Monoclinic Al2Ga2TeSeS2 from first principles

This crystal was built from Ga4TeSeS2 (Cm; itself made from GaSe by substitution) by replacing 50% of the Ga by Al in an ordered pattern.

How was it computed?
r2SCAN+D3(BJ): meta-GGA DFT (VASP), gave the structure
HSE06+D3(BJ): hybrid DFT (VASP), at the r2SCAN+D3(BJ) geometry

Computing times, on virtual CPUs of a shared AMD EPYC server
Method | k-points | One run
r2SCAN+D3(BJ) (VASP) | 6×4×6 | 3.4 min on 2 CPUs
r2SCAN+rVV10 (VASP) | 6×4×6 | 10 min on 1 CPU
PBE0 (VASP) | 4×2×4 | 2.6 min on 16 CPUs
HSE06+D3(BJ) (VASP) | 4×2×4 | 3 min on 16 CPUs
One run is the wall time to compute the 8-atom cell from scratch, at fixed geometry with those k-points, plus any analysis of its bands, orbitals and charges, which differs between methods.

Spin-orbit coupling is left out of the properties listed below, though the crystal holds Te. The formation energy's elemental references include the S8 molecule. Optical values are for the mean permittivity over polarisations, from direct transitions, broadened by 0.1 eV or more, and lack excitons, local fields and phonons. They have a k-mesh of their own (10×6×10), which can leave them a few per cent off. For HSE06+D3(BJ) they come from the transitions of r2SCAN+D3(BJ), all moved by the difference between the direct gaps, which can jump by a few tenths of an eV where that gap changes its k-point or its bands. The onset of absorption is not the band gap. In tests on known crystals, it was typically 23% too low in PBEsol and 8% too low in r2SCAN, but 9% too high with the hybrid HSE06.

Where are the atoms?
data_Al2Ga2TeSeS2
_symmetry_space_group_name_H-M 'Cm'
_symmetry_Int_Tables_number 8
_cell_length_a 16.36
_cell_length_b 3.755
_cell_length_c 6.476
_cell_angle_alpha 90
_cell_angle_beta 96.92
_cell_angle_gamma 90
loop_
_atom_site_label
_atom_site_fract_x
_atom_site_fract_y
_atom_site_fract_z
S1 0.8593 0 0.6234
S2 0.358 0 0.124
Al1 0.9115 0 0.9724
Al2 0.5784 0 0.5129
Ga1 0.4254 0 0.4806
Ga2 0.0648 0 0.0269
Se1 0.6423 0 0.2043
Te1 0.1584 0 0.7216

What does the calculation predict?
Method | Band gap (eV) | Formation energy (eV/atom) | Volume per atom (Å³) | Onset of strong absorption (10 per μm), in eV
r2SCAN+D3(BJ) | 1.48 | −0.726 | 24.69 | 2.97
HSE06+D3(BJ) | 1.88 | n/a | n/a | 3.34

In r2SCAN+D3(BJ) the gap is indirect. PBE0 typically makes a semiconductor's gap 0.5 eV too wide. The hybrid PBE0 in the program VASP disagrees on the band gap, giving 2.51 eV. LDA in the program GPAW disagrees on the band gap, giving 0.89 eV.

What is known of its stability?
At 0 K, the machine-learned potential PET-OMAD-S+D3(BJ) finds no imaginary vibration in a supercell of 32 atoms. Its r2SCAN+D3(BJ) energy of mixing from Ga4TeSeS2 and Al4TeSeS2 in the Cm structure is −15 meV/atom.